Crystal record: CoCu5S8 (R-3m)

CoCu5S8 was built from Co3S4 (Fd-3m) by replacing 83.3% of the Co by Cu in an ordered pattern.

Method
r2SCAN: meta-GGA DFT (VASP), gave the structure
PBEsol: plane-wave DFT (VASP), relaxed for itself
SevenNet-0: machine-learned potential, relaxed for itself
LDA: plane-wave DFT (GPAW), at the r2SCAN geometry

Computing times, on virtual CPUs of a shared Intel Xeon server
Method | k-points | One run
r2SCAN (VASP) | 6×6×6 | not given
PBEsol (VASP) | 6×6×6 | not given
LDA (GPAW) | 6×6×6 | 3.9 min on 8 CPUs
TPSS (VASP) | 6×6×6 | not given
SevenNet-0 | n/a | under 1 s on 1 CPU
One run is the wall time to compute the 14-atom cell from scratch, at fixed geometry with those k-points, plus any analysis of its bands, orbitals and charges, which differs between methods.

The properties listed below are for a state with no moment on Co. The formation energy's elemental references include the S8 molecule. The density of states is a broadened average over interpolated bands, and can be 20% or more from the value at the Fermi level itself.

Structure
The crystal is trigonal, R-3m (No. 166, hexagonal axes), with a = 6.809 Å, c = 16.795 Å. Its sites are S 6c (0, 0, 0.2592), 18h (0.1812, 0.3625, 0.0853); Cu 9e (0, 1/2, 0), 6c (0, 0, 0.1271); Co 3b (0, 0, 1/2).

Stability
At 0 K, SevenNet-0 finds no imaginary vibration at the zone centre. Its r2SCAN energy of mixing from Co3S4 and Cu3S4 in the Fd-3m structure is −43 meV/atom.

Properties
Method | Formation energy (eV/atom) | Volume per atom (Å³) | Bulk modulus (GPa) | Density of states within 0.4 eV of E_F (states/eV per atom)
r2SCAN | −0.208 | 16.05 | n/a | 0.70
PBEsol | −0.194 | 15.63 | n/a | 0.73
SevenNet-0 | −0.120 | 16.38 | 105 | n/a
LDA | n/a | n/a | n/a | 0.76

It has no band gap in r2SCAN, and the states at the Fermi level are mainly S p and Cu d.